Relaxed structures: LiFePO4

Biaxial strain was applied to LiFePO4 in the (0001) plane. Positive strain is tensile. Indices refer to the conventional cell of the ordered crystal (R-3). The atoms and the rest of the lattice relaxed, so that the only stress is the imposed one.

LiFePO4 (R-3), +1.5% biaxial strain in the (0001) plane, spin-polarized, not the ground state, relaxed in PBE (Quantum ESPRESSO):
{"group": "R-3", "cell": {"a": 4.994, "c": 23.36}, "sites": [["Fe", "6c", 0, 0, 0.1567], ["Li", "6c", 0, 0, 0.2808], ["O", "6c", 0, 0, 0.3588], ["O", "18f", 0.0225, 0.3805, 0.113], ["P", "6c", 0, 0, 0.423]]}

LiFePO4 (R-3), +3% biaxial strain in the (0001) plane, spin-polarized, not the ground state, relaxed in PBE (Quantum ESPRESSO):
{"group": "R-3", "cell": {"a": 5.068, "c": 23.149}, "sites": [["Fe", "6c", 0, 0, 0.1552], ["Li", "6c", 0, 0, 0.2799], ["O", "6c", 0, 0, 0.3584], ["O", "18f", 0.0249, 0.308, 0.4466], ["P", "6c", 0, 0, 0.4232]]}

LiFePO4 (R-3), +4.5% biaxial strain in the (0001) plane, spin-polarized, not the ground state, relaxed in PBE (Quantum ESPRESSO):
{"group": "R-3", "cell": {"a": 5.142, "c": 22.972}, "sites": [["Fe", "6c", 0, 0, 0.1534], ["Li", "6c", 0, 0, 0.2791], ["O", "6c", 0, 0, 0.358], ["O", "18f", 0.0239, 0.7193, 0.4467], ["P", "6c", 0, 0, 0.4233]]}

LiFePO4 (R-3), +4.5% biaxial strain in the (0001) plane, other dimensions held, spin-polarized, not the ground state, relaxed in PBE (Quantum ESPRESSO):
{"group": "R-3", "cell": {"a": 5.142, "c": 23.592}, "sites": [["Fe", "6c", 0, 0, 0.1554], ["Li", "6c", 0, 0, 0.2826], ["O", "6c", 0, 0, 0.3609], ["O", "18f", 0.0221, 0.7183, 0.4475], ["P", "6c", 0, 0, 0.4248]]}
